Relaxed structures: Cu3SbS4

In Cu3SbS4, every Sb atom was replaced by As, Nb or Ta. Each began in the structure of Cu3SbS4, and the atoms and the lattice relaxed within its symmetry.

Cu3NbS4 (I-42m), relaxed in PBEsol:
{"group": "I-42m", "cell": {"a": 5.268, "c": 10.459}, "sites": [["Cu", "2b", 0, 0, 0.5], ["Cu", "4d", 0, 0.5, 0.25], ["Nb", "2a", 0, 0, 0], ["S", "8i", 0.2468, 0.2468, 0.3724]]}

Cu3TaS4 (I-42m), relaxed in r2SCAN:
{"group": "I-42m", "cell": {"a": 5.322, "c": 10.557}, "sites": [["Cu", "2b", 0, 0, 0.5], ["Cu", "4d", 0, 0.5, 0.25], ["S", "8i", 0.25, 0.25, 0.8738], ["Ta", "2a", 0, 0, 0]]}

Cu3AsS4 (I-42m), held on the lattice of Cu3SbS4, relaxed in PBEsol:
{"group": "I-42m", "cell": {"a": 5.339, "c": 10.634}, "sites": [["As", "2a", 0, 0, 0], ["Cu", "2b", 0, 0, 0.5], ["Cu", "4d", 0, 0.5, 0.25], ["S", "8i", 0.2478, 0.2478, 0.3722]]}

Cu3AsS4 (I-42m), held on the lattice of Cu3SbS4, relaxed in r2SCAN:
{"group": "I-42m", "cell": {"a": 5.371, "c": 10.741}, "sites": [["As", "2a", 0, 0, 0], ["Cu", "2b", 0, 0, 0.5], ["Cu", "4d", 0, 0.5, 0.25], ["S", "8i", 0.246, 0.246, 0.8745]]}
